Computed properties of CuAgZnTiS4 (I-4)

CuAgZnTiS4 was built from Cu2ZnSnS4 (I-42m) by replacing 50% of the Cu by Ag in an ordered pattern, then replacing Sn by Ti.

Method
Our DFT code relaxed the cell in r2SCAN, with our DFT code's soft PAW datasets, plane waves to 500 eV, Gaussian smearing of 0.02 eV. That geometry also served for the hybrid HSE06 (VASP). A copy was also relaxed with PBEsol (our DFT code).

Computing times, on virtual CPUs of a shared AMD EPYC server
Method | k-points | One run
r2SCAN (our DFT code) | 6×6×6 | 83 s on 1 CPU
PBEsol (our DFT code) | 6×6×6 | 52 s on 1 CPU
rSCAN (GPAW) | 6×6×6 | not given
HSE06 (VASP) | 3×3×3 | not given
r2SCAN0 (our DFT code) | 3×3×3 | 80 s on 1 CPU
One run is the wall time to compute the 8-atom cell from scratch, at fixed geometry with those k-points, plus any analysis of its bands, orbitals and charges, which differs between methods. Semilocal runs correct the energies, forces and stresses of HSE06 (VASP) and r2SCAN0 (our DFT code) for a coarse k-mesh, and a single run's time leaves them out.

The formation energy's elemental references include the S8 molecule. The HSE06 k-mesh is coarse, which can put its gap about 0.05 eV off.

Structure
{"space_group": "I-4 (No. 82)", "abc_angstrom": [5.463, 5.463, 10.838], "angles": [90, 90, 90], "sites": [["S", "8g", 0.2268, 0.2638, 0.3816], ["Ag", "2d", 0.5, 0, 0.25], ["Cu", "2c", 0, 0.5, 0.25], ["Zn", "2a", 0, 0, 0], ["Ti", "2b", 0, 0, 0.5]]}

Ti has 4 S at 2.29 Å; Zn has 4 S at 2.35 Å; Cu has 4 S at 2.29 Å.

Properties
Property | r2SCAN | HSE06 | PBEsol
Band gap (eV) | 0.83 | 1.68 | 0.63
Formation energy (eV/atom) | −0.873 | n/a | −0.722
Volume per atom (Å³) | 20.22 | n/a | 19.61
Bulk modulus (GPa) | n/a | n/a | 80
Harmonic-mean electron mass (m_e) | 1.356 | 1.401 | 1.268
Harmonic-mean hole mass (m_e) | 1.92 | 1.45 | 1.78

In r2SCAN the gap is indirect; the valence edge is mainly S p and Cu d; the conduction edge is mainly Ti d. r2SCAN0 typically makes a semiconductor's gap 0.7 eV too wide. The hybrid r2SCAN0 in our DFT code disagrees on the band gap, giving 2.60 eV.

Stability
At 0 K, r2SCAN finds no imaginary vibration at the zone centre.